Relaxed structures: AlSiP

In AlSiP, every Al atom was replaced by Ga, In or Tl. Each began in the structure of AlSiP, and the atoms and the lattice relaxed within its symmetry.

AlSiP (R3m), relaxed in r2SCAN (VASP):
{"group": "R3m", "cell": {"a": 3.852, "c": 28.659}, "sites": [["Al", "3a", 0, 0, 0], ["Al", "3a", 0, 0, 0.4445], ["P", "3a", 0, 0, 0.1397], ["P", "3a", 0, 0, 0.3623], ["Si", "3a", 0, 0, 0.2194], ["Si", "3a", 0, 0, 0.9134]]}

AlSiP (R3m), relaxed in PBEsol (VASP):
{"group": "R3m", "cell": {"a": 3.849, "c": 28.644}, "sites": [["Al", "3a", 0, 0, 0], ["Al", "3a", 0, 0, 0.5555], ["P", "3a", 0, 0, 0.6377], ["P", "3a", 0, 0, 0.8603], ["Si", "3a", 0, 0, 0.0866], ["Si", "3a", 0, 0, 0.7805]]}

TlSiP (R3m), held on the lattice of AlSiP, relaxed in r2SCAN (VASP):
{"group": "R3m", "cell": {"a": 3.853, "c": 28.654}, "sites": [["P", "3a", 0, 0, 0.6375], ["P", "3a", 0, 0, 0.8534], ["Si", "3a", 0, 0, 0.0913], ["Si", "3a", 0, 0, 0.7784], ["Tl", "3a", 0, 0, 0.006], ["Tl", "3a", 0, 0, 0.5542]]}

TlSiP (R3m), held on the lattice of AlSiP, relaxed in PBEsol (VASP):
{"group": "R3m", "cell": {"a": 3.85, "c": 28.637}, "sites": [["P", "3a", 0, 0, 0.6376], ["P", "3a", 0, 0, 0.8535], ["Si", "3a", 0, 0, 0.0914], ["Si", "3a", 0, 0, 0.7781], ["Tl", "3a", 0, 0, 0.006], ["Tl", "3a", 0, 0, 0.5541]]}
